Relaxed structures: AlGa3N4

In AlGa3N4, every N atom was replaced by P, As or Sb. Each began in the structure of AlGa3N4, and the atoms and the lattice relaxed within its symmetry.

AlGa3Sb4 (Cm), relaxed in LDA (VASP):
{"group": "Cm", "cell": {"a": 15.95, "b": 4.285, "c": 7.413, "beta": 117.69}, "sites": [["Al", "2a", 0.2501, 0.5, 0.4176], ["Ga", "2a", 0.0014, 0.5, 0.8346], ["Ga", "2a", 0.2502, 0, 0.9161], ["Ga", "2a", 0.4993, 0.5, 0.3329], ["Sb", "2a", 0.1858, 0, 0.5205], ["Sb", "2a", 0.1877, 0.5, 0.0192], ["Sb", "2a", 0.4371, 0, 0.1031], ["Sb", "2a", 0.4383, 0.5, 0.606]]}
